Relaxed structures: InAs

The amount of Sn in strained InAs was varied, by putting it in place of one In atom in cells of 32, 16 and 8 atoms. In each cell the atoms and the lattice normal to the strained plane relaxed.

InAs (R-3m), under +0.8% of biaxial strain in the (111) plane, relaxed in WC (GPAW):
{"group": "R-3m", "cell": {"a": 4.03, "c": 9.707}, "sites": [["As", "3a", 0, 0, 0], ["In", "3b", 0, 0, 0.5]]}

InAs (R-3m), under +0.8% of biaxial strain in the (111) plane, relaxed in rSCAN (GPAW):
{"group": "R-3m", "cell": {"a": 4.03, "c": 9.815}, "sites": [["As", "3a", 0, 0, 0], ["In", "3b", 0, 0, 0.5]]}

Sn substituting for In in InAs (R-3m), under +0.8% of biaxial strain in the (111) plane, 6.25% Sn, relaxed in PBEsol (VASP):
{"group": "R-3m", "cell": {"a": 16.121, "c": 9.71}, "sites": [["As", "3a", 0, 0, 0], ["As", "9e", 0, 0.5, 0], ["As", "18f", 0, 0.2501, 0], ["As", "18h", 0.0833, 0.1667, 0.6669], ["In", "9d", 0, 0.5, 0.5], ["In", "18g", 0, 0.2499, 0.5], ["In", "18h", 0.0834, 0.1667, 0.1666], ["Sn", "3b", 0, 0, 0.5]]}

Sn substituting for In in InAs (R-3m), under +0.8% of biaxial strain in the (111) plane, 12.5% Sn, relaxed in PBEsol (VASP):
{"group": "R-3m", "cell": {"a": 8.06, "c": 19.448}, "sites": [["As", "6c", 0, 0, 0.2501], ["As", "18h", 0.0002, 0.5001, 0.75], ["In", "3b", 0, 0, 0.5], ["In", "9d", 0, 0.5, 0.5], ["In", "9e", 0, 0.5, 0], ["Sn", "3a", 0, 0, 0]]}

Sn substituting for In in InAs (R-3m), under +0.8% of biaxial strain in the (111) plane, 25% Sn, relaxed in PBEsol (VASP):
{"group": "R-3m", "cell": {"a": 8.06, "c": 9.755}, "sites": [["As", "3a", 0, 0, 0], ["As", "9e", 0, 0.5, 0], ["In", "9d", 0, 0.5, 0.5], ["Sn", "3b", 0, 0, 0.5]]}

Sn substituting for In in InAs (R-3m), under +0.8% of biaxial strain in the (111) plane, 25% Sn, relaxed in WC (GPAW):
{"group": "R-3m", "cell": {"a": 8.06, "c": 9.757}, "sites": [["As", "3a", 0, 0, 0], ["As", "9e", 0, 0.5, 0], ["In", "9d", 0, 0.5, 0.5], ["Sn", "3b", 0, 0, 0.5]]}

Sn substituting for In in InAs (R-3m), under +0.8% of biaxial strain in the (111) plane, 25% Sn, relaxed in rSCAN (GPAW):
{"group": "R-3m", "cell": {"a": 8.06, "c": 9.855}, "sites": [["As", "3a", 0, 0, 0], ["As", "9e", 0, 0.5, 0], ["In", "9d", 0, 0.5, 0.5], ["Sn", "3b", 0, 0, 0.5]]}
